Relaxed structures: Pb4SnSe2Te3

One point defect at a time was put into Pb4SnSe2Te3: Te vacancy (site 3 of 3); Pb vacancy (site 2 of 4); He interstitial. The perfect cell has 30 atoms. Its lattice was held, and the atoms relaxed.

Pb4SnSe2Te3 (Cm), relaxed in r2SCAN (VASP):
{"group": "Cm", "cell": {"a": 7.787, "b": 4.496, "c": 18.542, "beta": 98.05}, "sites": [["Pb", "2a", 0.0961, 0.5, 0.7879], ["Pb", "2a", 0.2, 0, 0.6006], ["Pb", "2a", 0.3044, 0.5, 0.4134], ["Pb", "2a", 0.4006, 0, 0.2013], ["Se", "2a", 0.0023, 0.5, 0.5075], ["Se", "2a", 0.3987, 0.5, 0.6955], ["Sn", "2a", 0.4984, 0.5, 0.9948], ["Te", "2a", 0.1023, 0, 0.3078], ["Te", "2a", 0.1985, 0.5, 0.0955], ["Te", "2a", 0.2988, 0, 0.8957]]}

Pb4SnSe2Te3 (Cm), relaxed in PBEsol (VASP):
{"group": "Cm", "cell": {"a": 7.686, "b": 4.437, "c": 18.29, "beta": 98.05}, "sites": [["Pb", "2a", 0.096, 0.5, 0.7877], ["Pb", "2a", 0.2003, 0, 0.6008], ["Pb", "2a", 0.3047, 0.5, 0.4141], ["Pb", "2a", 0.4005, 0, 0.2016], ["Se", "2a", 0.0023, 0.5, 0.5074], ["Se", "2a", 0.3987, 0.5, 0.6952], ["Sn", "2a", 0.4982, 0.5, 0.9949], ["Te", "2a", 0.1022, 0, 0.3078], ["Te", "2a", 0.1984, 0.5, 0.0953], ["Te", "2a", 0.2987, 0, 0.8953]]}

A neutral Te vacancy (site 3 of 3) in Pb4SnSe2Te3 (Cm), 30-atom cell, relaxed in r2SCAN (VASP):
29
Lattice="-6.7437 -3.8935 0 -6.7437 3.8935 0 2.2479 -1.2978 -18.359" pbc="T T T"
Te -8.984 0.037 -16.666
Te -4.524 -0.025 -16.666
Te 0.044 -0.025 -16.675
Pb -4.497 -2.614 -14.688
Pb -6.729 1.308 -14.688
Pb -2.252 1.3 -14.574
Te -4.479 2.586 -12.76
Te -6.748 -1.309 -12.723
Te -2.241 -1.288 -12.723
Pb -8.981 0 -10.73
Pb -4.491 -0.01 -10.73
Pb -0.008 0.005 -10.728
Se -4.489 -2.526 -9.054
Se -6.801 1.257 -9.054
Se -2.178 1.258 -9.046
Pb -6.746 -1.291 -7.268
Pb -2.255 -1.299 -7.268
Pb -4.5 2.598 -7.301
Se -9.056 -0.047 -5.601
Se 0.072 -0.041 -5.608
Se -4.487 0.079 -5.601
Pb -4.512 -3.049 -3.807
Pb -6.359 1.538 -3.807
Pb -2.69 1.553 -3.772
Te -6.748 -1.307 -1.973
Te -2.242 -1.29 -1.973
Sn -0.161 0.093 -0.164
Sn -4.507 -0.193 -0.143
Sn -8.83 0.106 -0.143

A neutral Te vacancy (site 3 of 3) in Pb4SnSe2Te3 (Cm), 30-atom cell, relaxed in PBEsol (VASP):
29
Lattice="-6.6559 -3.8428 0 -6.6559 3.8428 0 2.2186 -1.2809 -18.1098" pbc="T T T"
Te -8.873 0.017 -16.477
Te -4.451 -0.01 -16.477
Te 0.014 -0.008 -16.492
Pb -4.44 -2.572 -14.464
Pb -6.648 1.288 -14.464
Pb -2.224 1.284 -14.429
Te -6.658 -1.284 -12.579
Te -2.217 -1.278 -12.579
Te -4.433 2.56 -12.584
Pb -8.864 -0.001 -10.57
Pb -4.431 -0.009 -10.57
Pb -0.003 0.002 -10.557
Se -4.434 -2.554 -8.935
Se -6.661 1.274 -8.935
Se -2.202 1.271 -8.917
Pb -6.652 -1.287 -7.15
Pb -2.211 -1.281 -7.15
Pb -4.439 2.563 -7.144
Se -8.848 0.004 -5.49
Se -4.428 -0.025 -5.49
Se -0.01 0.006 -5.495
Pb -4.441 -2.904 -3.736
Pb -6.361 1.455 -3.736
Pb -2.567 1.482 -3.693
Te -6.667 -1.295 -1.996
Te -2.212 -1.264 -1.996
Sn -4.445 -0.115 -0.158
Sn -8.779 0.064 -0.158
Sn -0.095 0.055 -0.171

A neutral Pb vacancy (site 2 of 4) in Pb4SnSe2Te3 (Cm), 30-atom cell, relaxed in r2SCAN (VASP):
29
Lattice="-6.7437 -3.8935 0 -6.7437 3.8935 0 2.2479 -1.2978 -18.359" pbc="T T T"
Te -0.068 0.039 -16.761
Te -8.975 -0.031 -16.67
Te -4.46 0.001 -16.67
Pb -4.514 -2.604 -14.557
Pb -6.745 1.318 -14.557
Pb -2.266 1.308 -14.574
Te -4.522 2.611 -12.814
Te -6.745 -1.274 -12.746
Te -2.269 -1.309 -12.746
Pb -9.01 -0.007 -10.617
Pb -4.499 0.019 -10.617
Pb -0.002 0.001 -10.593
Se -4.502 -2.477 -9.098
Se -6.85 1.244 -9.098
Se -2.171 1.253 -9.082
Pb -6.755 -1.306 -7.331
Pb -2.246 -1.284 -7.331
Se -0.068 0.039 -5.58
Se -4.507 -0.16 -5.544
Se -8.859 0.09 -5.544
Pb -4.493 -2.636 -4.04
Pb -6.708 1.316 -4.04
Pb -2.226 1.285 -4.029
Te -6.785 -1.304 -1.911
Te -2.263 -1.259 -1.911
Te -4.399 2.54 -1.734
Sn -8.97 0.029 -0.104
Sn -4.511 -0.033 -0.104
Sn 0.009 -0.005 -0.114

A neutral Pb vacancy (site 2 of 4) in Pb4SnSe2Te3 (Cm), 30-atom cell, relaxed in PBEsol (VASP):
29
Lattice="-6.6559 -3.8428 0 -6.6559 3.8428 0 2.2186 -1.2809 -18.1098" pbc="T T T"
Te -0.055 0.032 -16.514
Te -8.862 -0.031 -16.423
Te -4.404 0.004 -16.423
Pb -4.466 -2.575 -14.387
Pb -6.659 1.312 -14.387
Pb -2.229 1.287 -14.363
Te -6.656 -1.257 -12.553
Te -2.239 -1.293 -12.553
Te -4.469 2.58 -12.611
Pb -8.901 -0.015 -10.489
Pb -4.437 0.03 -10.489
Pb -0.011 0.007 -10.469
Se -4.443 -2.454 -8.969
Se -6.752 1.232 -8.969
Se -2.162 1.248 -8.934
Pb -6.666 -1.284 -7.239
Pb -2.221 -1.271 -7.239
Se -4.444 -0.148 -5.468
Se -0.047 0.027 -5.525
Se -8.75 0.08 -5.468
Pb -4.438 -2.625 -3.968
Pb -6.602 1.313 -3.968
Pb -2.203 1.272 -3.99
Te -6.695 -1.298 -1.894
Te -2.223 -1.238 -1.894
Te -4.345 2.509 -1.734
Sn -4.464 -0.052 -0.106
Sn -8.843 0.049 -0.106
Sn 0.007 -0.004 -0.119

A neutral He interstitial in Pb4SnSe2Te3 (Cm), 30-atom cell, relaxed in r2SCAN (VASP):
31
Lattice="-6.7437 -3.8935 0 -6.7437 3.8935 0 2.2479 -1.2978 -18.359" pbc="T T T"
Te -4.494 -0.098 -16.648
Te -8.906 0.047 -16.648
Te -0.086 0.05 -16.645
He -4.496 2.596 -15.564
Pb -4.496 -2.526 -14.639
Pb -6.804 1.263 -14.639
Pb -2.189 1.264 -14.637
Te -6.745 -1.298 -12.729
Te -2.249 -1.297 -12.729
Te -4.5 2.598 -12.609
Pb -9.03 -0.021 -10.728
Pb -4.497 0.043 -10.728
Pb 0.035 -0.02 -10.724
Se -4.495 -2.617 -9.041
Se -6.725 1.308 -9.041
Se -2.27 1.311 -9.039
Pb -6.744 -1.288 -7.311
Pb -2.257 -1.303 -7.311
Pb -4.489 2.592 -7.32
Se -8.974 0.007 -5.615
Se -4.493 -0.018 -5.615
Se -0.014 0.008 -5.605
Pb -4.502 -2.599 -3.901
Pb -6.744 1.305 -3.901
Pb -2.24 1.293 -3.899
Te -6.741 -1.325 -1.956
Te -2.223 -1.287 -1.956
Te -4.517 2.608 -1.948
Sn 0 0 -0.213
Sn -8.993 -0.002 -0.072
Sn -4.495 0.002 -0.072

A neutral He interstitial in Pb4SnSe2Te3 (Cm), 30-atom cell, relaxed in PBEsol (VASP):
31
Lattice="-6.6559 -3.8428 0 -6.6559 3.8428 0 2.2186 -1.2809 -18.1098" pbc="T T T"
Te -4.435 -0.08 -16.419
Te -8.804 0.038 -16.419
Te -0.072 0.042 -16.417
He -4.439 2.563 -15.359
Pb -4.438 -2.504 -14.441
Pb -6.706 1.252 -14.441
Pb -2.169 1.253 -14.44
Te -6.658 -1.28 -12.539
Te -2.221 -1.28 -12.539
Te -4.441 2.564 -12.459
Pb -8.899 -0.013 -10.584
Pb -4.438 0.028 -10.584
Pb 0.022 -0.013 -10.58
Se -4.438 -2.57 -8.916
Se -6.649 1.286 -8.916
Se -2.228 1.287 -8.915
Pb -6.656 -1.276 -7.22
Pb -2.222 -1.283 -7.22
Pb -4.434 2.56 -7.219
Se -8.865 0.002 -5.531
Se -4.434 -0.009 -5.531
Se -0.006 0.003 -5.531
Pb -4.439 -2.565 -3.854
Pb -6.654 1.284 -3.854
Pb -2.216 1.279 -3.852
Te -6.653 -1.297 -1.923
Te -2.203 -1.275 -1.923
Te -4.449 2.569 -1.919
Sn -0.002 0.001 -0.171
Sn -8.874 0 -0.094
Sn -4.437 0 -0.094
